Cubic V4Ir7Ge6 from first principles

The starting structure is that of Mn4Ir7Ge6 (Im-3m), with Mn replaced by V.

Method
VASP relaxed the atoms and the lattice in PBE, with PBE PAW potentials (V_pv, Ge_d, Ir), a 520 eV cutoff, Gaussian smearing of 0.1 eV and 5×5×5 k-points along the computed cell's own vectors. The spins are collinear and spin–orbit coupling is left out, so no moment has an orbital part. An atom's moment is the part within a sphere round it, so the atoms' moments needn't add up to the cell's. In a test, such moments on V to Ni lay typically 0.2 to 0.4 μB from measured ordered moments. In a test, a search of spin orders like the one below ended with antiparallel spins for three in four known antiferromagnets, and with parallel ones for seven in eight ferromagnets.

Computing times, on virtual CPUs of a shared server
Method | k-points | Work | Runs | Total CPU time
PBE (VASP) | 5×5×5 | 1 cell of 17 atoms, relaxed | 4 | 77 min
A total includes any relaxation, mostly from another method's geometry, and further runs for band edges, spin states, other properties or references, whose cells and meshes can differ.

A machine-learned potential finds that the relaxed structure, once disturbed, distorts and gains about 14 meV per atom or more. The PBE formation energy is against the pure elements, each relaxed by the same method, and has no fitted corrections. In a test on known compounds, such values lay typically 0.05 eV per atom from measured enthalpies, and over 0.18 in one case of ten. It doesn't show whether the crystal is stable against other compounds.

Structure
The crystal is cubic (Im-3m). Its 17-atom cell in JSON:
{"lattice_angstrom": [[-4.0235, 4.0235, 4.0235], [4.0235, -4.0235, 4.0235], [4.0235, 4.0235, -4.0235]], "species": ["V", "V", "V", "V", "Ge", "Ge", "Ge", "Ge", "Ge", "Ge", "Ir", "Ir", "Ir", "Ir", "Ir", "Ir", "Ir"], "fractional": [[0.5, 0.5, 0.5], [0.0, 0.0, 0.5], [0.5, 0.0, 0.0], [0.0, 0.5, 0.0], [0.3081, 0.0, 0.3081], [0.6919, 0.0, 0.6919], [0.0, 0.6919, 0.6919], [0.0, 0.3081, 0.3081], [0.6919, 0.6919, 0.0], [0.3081, 0.3081, 0.0], [0.25, 0.75, 0.5], [0.75, 0.5, 0.25], [0.5, 0.75, 0.25], [0.5, 0.25, 0.75], [0.75, 0.25, 0.5], [0.0, 0.0, 0.0], [0.25, 0.5, 0.75]]}

Spin moments in μB, in the same order of atoms:
PBE: 1.81 1.81 1.81 1.81 −0.04 −0.04 −0.04 −0.04 −0.04 −0.04 0.00 0.00 0.00 0.00 0.00 −0.06 0.00

Results
Net spin moment of the 17-atom cell: PBE gives 7.71 μB
Formation energy: PBE gives −0.247 eV/atom
Volume: PBE gives 15.33 Å³ per atom

In PBE the state given has parallel spins, and no gap or one of under 0.1 eV. Its spins started with sizes of 2.5 μB on V. The crystal was first relaxed from a start with parallel spins, and two other patterns of signs were then tried at that geometry. The first state is the one given. The nearest other had antiparallel spins that don't cancel, with a net moment of 3.78 μB for this cell, and lay 9 meV per atom of V above it. So small a difference leaves the true order open. The relaxation kept the symmetry of the atoms and their starting spins. Any distortions of under 0.02 Å were then averaged out.